Trigonal TiRu2MoN4 from first principles

This crystal was derived from TiNb2MoN4 (P3m1; itself made from MoN by substitution) by replacing Nb by Ru.

Method
PBEsol: plane-wave DFT (our DFT code), gave the structure
HSE06: hybrid DFT (our DFT code), relaxed for itself
PET-OMat-S: machine-learned potential, relaxed for itself

Computing times, on virtual CPUs of a shared AMD EPYC server
Method | k-points | One run
PBEsol (our DFT code) | 15×15×3 | 40 s on 1 CPU
MS-B86bl (VASP) | 15×15×3 | not given
r2SCAN (our DFT code) | 15×15×3 | 28 s on 1 CPU
HSE06 (our DFT code) | 12×12×3 | 57 s on 4 CPUs
HSEsol (our DFT code) | 12×12×3 | 86 s on 4 CPUs
PET-OMat-S | n/a | 1.2 s on 1 CPU
One run is the wall time to compute the 8-atom cell from scratch, at fixed geometry with those k-points, plus any analysis of its bands, orbitals and charges, which differs between methods.

A machine-learned potential finds that this structure, once disturbed, distorts and gains at least 124 meV per atom. HSE06 tends to make a metal's bands too wide and its moments too large, so a GGA is often nearer to measurement. The density of states is a broadened average over interpolated bands, and can be 20% or more from the value at the Fermi level itself.

Structure
data_TiRu2MoN4
_symmetry_space_group_name_H-M 'P3m1'
_symmetry_Int_Tables_number 156
_cell_length_a 2.853
_cell_length_b 2.853
_cell_length_c 11.12
_cell_angle_alpha 90
_cell_angle_beta 90
_cell_angle_gamma 120
loop_
_atom_site_label
_atom_site_fract_x
_atom_site_fract_y
_atom_site_fract_z
N1 0.3333 0.6667 0.3734
N2 0.6667 0.3333 0.6272
N3 0.6667 0.3333 0.8625
N4 0.3333 0.6667 0.1033
Ti1 0 0 0.7597
Ru1 0 0 0.2665
Ru2 0 0 0.0003
Mo1 0 0 0.507

Properties
Property | Method and value
Formation energy (eV/atom) | PBEsol gives −0.258, HSE06 gives −0.102, PET-OMat-S gives −0.179
Volume per atom (Å³) | PBEsol gives 9.80, HSE06 gives 9.89, PET-OMat-S gives 10.25
Density of states at E_F (states/eV per atom) | PBEsol gives 0.73, HSE06 gives 0.39
Highest phonon at Γ (cm⁻¹) | PBEsol gives 631, PET-OMat-S gives 622

It has no band gap in PBEsol. It has none in HSE06 or HSEsol either.

Stability
At 0 K, PBEsol finds it unstable, with imaginary vibration at the zone centre (down to 145i cm⁻¹).